Computed properties of Cs2TlCl3 (Immm)

This crystal was derived from K2TlBr3 (Immm) by replacing K by Cs, then replacing Br by Cl.

How was it computed?
The geometry is from HSE06 (VASP, 450 eV cutoff) under symmetry constraints. Values from r2SCAN (VASP) and the machine-learned potential PET-OMAD-S follow a separate relaxation.

Computing times, on virtual CPUs of a shared AMD EPYC server
Method | k-points | One run
HSE06 (VASP) | 3×3×3 | 7.2 min on 2 CPUs
r2SCAN (VASP) | 5×5×5 | 2.4 min on 1 CPU
rSCAN (VASP) | 5×5×5 | 3.6 min on 1 CPU
mTASK (VASP) | 5×5×5 | 2.6 min on 1 CPU
CAM-B3LYP (VASP) | 3×3×3 | 1.8 min on 6 CPUs
HSE06+BSE (VASP) | 5×5×5 | 18 min on 16 CPUs
PET-OMAD-S | n/a | under 1 s on 1 CPU
One run is the wall time to compute the 6-atom cell from scratch, at fixed geometry with those k-points, plus any analysis of its bands, orbitals and charges, which differs between methods. Semilocal runs correct the energies, forces and stresses of HSE06 (VASP) for a coarse k-mesh, and a single run's time leaves them out. The time of a method with +BSE in its name includes its semilocal bands and screening, but not the run whose gap it borrows.

Spin-orbit coupling is left out of the properties listed below, though the crystal holds Tl. The HSE06 k-mesh is coarse, which can put its gap about 0.05 eV off.

Where are the atoms?
data_Cs2TlCl3
_symmetry_space_group_name_H-M 'Immm'
_symmetry_Int_Tables_number 71
_cell_length_a 4.835
_cell_length_b 6.885
_cell_length_c 14.553
_cell_angle_alpha 90
_cell_angle_beta 90
_cell_angle_gamma 90
loop_
_atom_site_label
_atom_site_fract_x
_atom_site_fract_y
_atom_site_fract_z
Cs1 0 0 0.3324
Cl1 0 0.5 0
Cl2 0.5 0 0.154
Tl1 0 0 0

Cs has 6 Cl at 3.43 to 3.55 Å; Tl has 6 Cl at 3.30 to 3.44 Å.

What does the calculation predict?
Property | HSE06 | r2SCAN | PET-OMAD-S
Band gap (eV) | 5.03 | 4.41 | n/a
Formation energy (eV/atom) | −1.730 | −1.864 | −1.650
Volume per atom (Å³) | 40.37 | 39.39 | 37.52
Bulk modulus (GPa) | n/a | n/a | 17
Harmonic-mean electron mass (m_e) | n/a | 0.724 | n/a

In HSE06 the gap is indirect. CAM-B3LYP typically makes a semiconductor's gap 2.5 eV too wide. The hybrid CAM-B3LYP in the program VASP disagrees on the band gap, giving 7.88 eV. mTASK in the program VASP disagrees on the band gap, giving 6.57 eV. Excitons were added by the Bethe-Salpeter equation (HSE06+BSE, in VASP), on PBEsol bands moved rigidly to the gap of HSE06. In tests, such excitons' binding energies lay up to 35% above those of published calculations. The ions are held still. In a polar crystal their screening weakens the real binding, at times severalfold if it is well under 1 eV. The equation's k-mesh and limited bands can put its refractive index 5% off, or 10% near the absorption edge. HSE06's gap is often 1 to 3 eV too narrow in a wide-gap crystal, and about 1 eV in a thin film, which puts the excitons too low by as much, and an index up to 15% too high. In HSE06+BSE, the lowest direct exciton's binding energy is 1.28 eV, the lowest bright exciton's energy is 3.85 eV and the mean refractive index at 589 nm is 1.93. The binding energy counts from the smallest direct gap, and that exciton is bright.

What is known of its stability?
At 0 K, PET-OMAD-S finds it unstable, with imaginary vibration at the zone centre (down to 53i cm⁻¹).